Crystal record: Nb2TiN3 (P2/m)

Nb2TiN3 was built from Hf2TiN3 (P2/m; itself made from HfN by substitution) by replacing Hf by Nb.

How was it computed?
We optimised the atoms and lattice with plane-wave PBE in VASP, keeping the symmetry. For comparison we relaxed it with the machine-learned potential PET-OMat-S.

Computing times, on virtual CPUs of a shared server
Method | k-points | One run
PBE (VASP) | 5×9×4 | 3.5 min on 2 CPUs
revTPSS (VASP) | 5×9×4 | 3.2 min on 8 CPUs
PET-OMat-S | n/a | under 1 s on 1 CPU
One run is the wall time to compute the 12-atom cell from scratch, at fixed geometry with those k-points, plus any analysis of its bands, orbitals and charges, which differs between methods.

A machine-learned potential finds that this structure, once disturbed, distorts and gains at least 20 meV per atom. The density of states is a broadened average over interpolated bands, and can be 20% or more from the value at the Fermi level itself.

Where are the atoms?
Monoclinic, P2/m (No. 10), with a = 5.354 Å, b = 3.085 Å, c = 7.564 Å, β = 90.2°
N 2m (0.176, 0, 0.325), 2n (0.657, 1/2, 0.329), 1b (0, 1/2, 0), 1d (1/2, 0, 0)
Ti 2n (0.333, 1/2, 0.160)
Nb 2m (0.168, 0, 0.832), 1g (1/2, 0, 1/2), 1f (0, 1/2, 1/2)

What does the calculation predict?
Property | PBE | PET-OMat-S
Formation energy (eV/atom) | −1.251 | −1.196
Volume per atom (Å³) | 10.41 | 10.60
Bulk modulus (GPa) | n/a | 270
Density of states within 0.4 eV of E_F (states/eV per atom) | 0.48 | n/a

It has no band gap in PBE, and the states at the Fermi level are mainly Nb d and Ti d.

What is known of its stability?
At 0 K, PET-OMat-S finds it unstable, with imaginary vibration at the zone centre (down to 175i cm⁻¹).